Monoclinic GaBiS from first principles

GaBiS was derived from InBiS (C2/m) by replacing In by Ga.

VASP relaxed the cell in r2SCAN+D3(BJ), with PBE PAW potentials (S, Ga_d, Bi_d), a 450 eV cutoff, Gaussian smearing of 0.1 eV. That geometry also served for the hybrid HSE06+D3(BJ) (VASP) and MS1 (VASP). A copy was also relaxed with rev-vdW-DF2 (VASP).

Computing times, on virtual CPUs of a shared Intel Xeon server
Method | k-points | One run
r2SCAN+D3(BJ) (VASP) | 9×9×5 | not given
r2SCAN+D3(BJ) (GPAW) | 9×9×5 | 4.6 min on 8 CPUs
rev-vdW-DF2 (VASP) | 9×9×5 | not given
r2SCAN+rVV10 (VASP) | 9×9×5 | not given
MS1 (VASP) | 9×9×5 | not given
HSE06+D3(BJ) (VASP) | 5×5×3 | not given
One run is the wall time to compute the 6-atom cell from scratch, at fixed geometry with those k-points, plus any analysis of its bands, orbitals and charges, which differs between methods.

Spin-orbit coupling is left out of the properties listed below, though the crystal holds Bi. The formation energy's elemental references include the S8 molecule. MS1 is a meta-GGA “made simple”, with one fitted parameter. MS1 typically makes a semiconductor's gap 0.6 eV too narrow. The density of states is a broadened average over interpolated bands, and can be 20% or more from the value at the Fermi level itself.

Property | Method and value
Band gap (eV) | r2SCAN+D3(BJ) gives 0.30, HSE06+D3(BJ) gives 0.62, rev-vdW-DF2 gives 0.00, MS1 gives 0.21
Formation energy (eV/atom) | r2SCAN+D3(BJ) gives −0.449, rev-vdW-DF2 gives −0.398
Volume per atom (Å³) | r2SCAN+D3(BJ) gives 26.97, rev-vdW-DF2 gives 26.98
Density of states at E_F (states/eV per atom) | rev-vdW-DF2 gives 0.04

In r2SCAN+D3(BJ) the gap is nearly direct; the valence edge is mainly Bi p; the conduction edge is mainly Ga s and S p.

data_GaBiS
_symmetry_space_group_name_H-M 'C2/m'
_symmetry_Int_Tables_number 12
_cell_length_a 12.063
_cell_length_b 3.89
_cell_length_c 7.429
_cell_angle_alpha 90
_cell_angle_beta 111.78
_cell_angle_gamma 90
loop_
_atom_site_label
_atom_site_fract_x
_atom_site_fract_y
_atom_site_fract_z
S1 0.379 0 0.1018
Ga1 0.1826 0 0.1015
Bi1 0.149 0 0.4389